Relaxed structures: Nb3MoO8

Biaxial strain was applied to Nb3MoO8 in the (100) plane. Positive strain is tensile. Indices refer to the conventional cell of the ordered crystal (Cmmm). On the tetragonal axes of the simpler crystal in which Mo and Nb aren't told apart, (100) is of the type {110}. The atoms and the rest of the lattice relaxed, so that the only stress is the imposed one.

Nb3MoO8 (Cmmm), -1% biaxial strain in the (100) plane, spin-polarized, relaxed in r2SCAN (VASP):
{"group": "Cmmm", "cell": {"a": 6.819, "b": 6.953, "c": 5.852}, "sites": [["Mo", "2d", 0, 0, 0.5], ["Nb", "2a", 0, 0, 0], ["Nb", "4l", 0, 0.5, 0.2592], ["O", "4i", 0, 0.2898, 0], ["O", "4j", 0, 0.2922, 0.5], ["O", "8o", 0.2102, 0, 0.2414]]}

Nb3MoO8 (Cmmm), -1% biaxial strain in the (100) plane, spin-polarized, relaxed in PBEsol (VASP) (doubtful):
{"group": "Cmmm", "cell": {"a": 6.886, "b": 6.961, "c": 5.646}, "sites": [["Mo", "2d", 0, 0, 0.5], ["Nb", "2a", 0, 0, 0], ["Nb", "4l", 0, 0.5, 0.2531], ["O", "4i", 0, 0.2873, 0], ["O", "4j", 0, 0.2855, 0.5], ["O", "8o", 0.2119, 0, 0.252]]}

Nb3MoO8 (Cmmm), -2% biaxial strain in the (100) plane, spin-polarized, relaxed in r2SCAN (VASP):
{"group": "Cmmm", "cell": {"a": 6.75, "b": 6.981, "c": 5.793}, "sites": [["Mo", "2d", 0, 0, 0.5], ["Nb", "2a", 0, 0, 0], ["Nb", "4l", 0, 0.5, 0.2592], ["O", "4i", 0, 0.2885, 0], ["O", "4j", 0, 0.2909, 0.5], ["O", "8o", 0.2103, 0, 0.2419]]}

Nb3MoO8 (Cmmm), -2% biaxial strain in the (100) plane, spin-polarized, relaxed in PBEsol (VASP) (doubtful):
{"group": "Cmmm", "cell": {"a": 6.817, "b": 6.987, "c": 5.589}, "sites": [["Mo", "2d", 0, 0, 0.5], ["Nb", "2a", 0, 0, 0], ["Nb", "4l", 0, 0.5, 0.2525], ["O", "4i", 0, 0.2861, 0], ["O", "4j", 0, 0.2842, 0.5], ["O", "8o", 0.2123, 0, 0.2528]]}

Nb3MoO8 (Cmmm), -3% biaxial strain in the (100) plane, spin-polarized, relaxed in r2SCAN (VASP):
{"group": "Cmmm", "cell": {"a": 6.682, "b": 7.007, "c": 5.734}, "sites": [["Mo", "2d", 0, 0, 0.5], ["Nb", "2a", 0, 0, 0], ["Nb", "4l", 0, 0.5, 0.2592], ["O", "4i", 0, 0.2873, 0], ["O", "4j", 0, 0.2896, 0.5], ["O", "8o", 0.2104, 0, 0.2424]]}

Nb3MoO8 (Cmmm), -3% biaxial strain in the (100) plane, spin-polarized, relaxed in PBEsol (VASP) (doubtful):
{"group": "Cmmm", "cell": {"a": 6.747, "b": 7.012, "c": 5.532}, "sites": [["Mo", "2d", 0, 0, 0.5], ["Nb", "2a", 0, 0, 0], ["Nb", "4l", 0, 0.5, 0.2519], ["O", "4i", 0, 0.2849, 0], ["O", "4j", 0, 0.2831, 0.5], ["O", "8o", 0.2127, 0, 0.2534]]}

Nb3MoO8 (Cmmm), -3% biaxial strain in the (100) plane, other dimensions held, spin-polarized, relaxed in r2SCAN (VASP):
{"group": "Cmmm", "cell": {"a": 6.682, "b": 6.925, "c": 5.734}, "sites": [["Mo", "2d", 0, 0, 0.5], ["Nb", "2a", 0, 0, 0], ["Nb", "4l", 0, 0.5, 0.2593], ["O", "4i", 0, 0.288, 0], ["O", "4j", 0, 0.2893, 0.5], ["O", "8o", 0.2106, 0, 0.2426]]}

Nb3MoO8 (Cmmm), -3% biaxial strain in the (100) plane, other dimensions held, spin-polarized, relaxed in PBEsol (VASP) (doubtful):
{"group": "Cmmm", "cell": {"a": 6.747, "b": 6.936, "c": 5.532}, "sites": [["Mo", "2d", 0, 0, 0.5], ["Nb", "2a", 0, 0, 0], ["Nb", "4l", 0, 0.5, 0.2521], ["O", "4i", 0, 0.2853, 0], ["O", "4j", 0, 0.2831, 0.5], ["O", "8o", 0.2128, 0, 0.2536]]}
